Relaxed structures: Hf

Superlattices of Hf and Ti were built with (0001) interfaces. Each has n planes of Hf and then n of Ti, and n was varied. Each stands free: its atoms and lattice relaxed, so the two kinds of layer share one in-plane lattice. The two pure crystals are given unstrained, in the same structure.

Hf (P63/mmc), relaxed in RPBE (GPAW):
{"group": "P6_3/mmc", "cell": {"a": 3.237, "c": 5.109}, "sites": [["Hf", "2c", "1/3", "2/3", 0.25]]}

Hf (P63/mmc), relaxed in SCAN (VASP):
{"group": "P6_3/mmc", "cell": {"a": 3.159, "c": 4.976}, "sites": [["Hf", "2c", "1/3", "2/3", 0.25]]}

HfTi (P-6m2), 1 + 1 superlattice, relaxed in PBEsol (VASP):
{"group": "P-6m2", "cell": {"a": 3.051, "c": 4.771}, "sites": [["Hf", "1d", "1/3", "2/3", 0.5], ["Ti", "1e", "2/3", "1/3", 0]]}

HfTi (P-6m2), 1 + 1 superlattice, relaxed in RPBE (GPAW):
{"group": "P-6m2", "cell": {"a": 3.128, "c": 4.874}, "sites": [["Hf", "1d", "1/3", "2/3", 0.5], ["Ti", "1e", "2/3", "1/3", 0]]}

HfTi (P-6m2), 1 + 1 superlattice, relaxed in SCAN (VASP):
{"group": "P-6m2", "cell": {"a": 3.065, "c": 4.791}, "sites": [["Hf", "1d", "1/3", "2/3", 0.5], ["Ti", "1e", "2/3", "1/3", 0]]}

HfTi (P-3m1), 2 + 2 superlattice, relaxed in PBEsol (VASP):
{"group": "P-3m1", "cell": {"a": 3.046, "c": 9.549}, "sites": [["Hf", "2d", "1/3", "2/3", 0.6354], ["Ti", "2d", "1/3", "2/3", 0.1149]]}

HfTi (P-3m1), 2 + 2 superlattice, relaxed in SCAN (VASP):
{"group": "P-3m1", "cell": {"a": 3.059, "c": 9.604}, "sites": [["Hf", "2d", "1/3", "2/3", 0.6337], ["Ti", "2d", "1/3", "2/3", 0.1171]]}

HfTi (P-6m2), 3 + 3 superlattice, relaxed in PBEsol (VASP):
{"group": "P-6m2", "cell": {"a": 3.045, "c": 14.318}, "sites": [["Hf", "1f", "2/3", "1/3", 0.5], ["Hf", "2h", "1/3", "2/3", 0.3202], ["Ti", "1c", "1/3", "2/3", 0], ["Ti", "2i", "2/3", "1/3", 0.1539]]}

HfTi (P-6m2), 3 + 3 superlattice, relaxed in SCAN (VASP):
{"group": "P-6m2", "cell": {"a": 3.056, "c": 14.401}, "sites": [["Hf", "1f", "2/3", "1/3", 0.5], ["Hf", "2h", "1/3", "2/3", 0.3227], ["Ti", "1c", "1/3", "2/3", 0], ["Ti", "2i", "2/3", "1/3", 0.1559]]}

Ti (P63/mmc), relaxed in RPBE (GPAW):
{"group": "P6_3/mmc", "cell": {"a": 2.962, "c": 4.685}, "sites": [["Ti", "2c", "1/3", "2/3", 0.25]]}
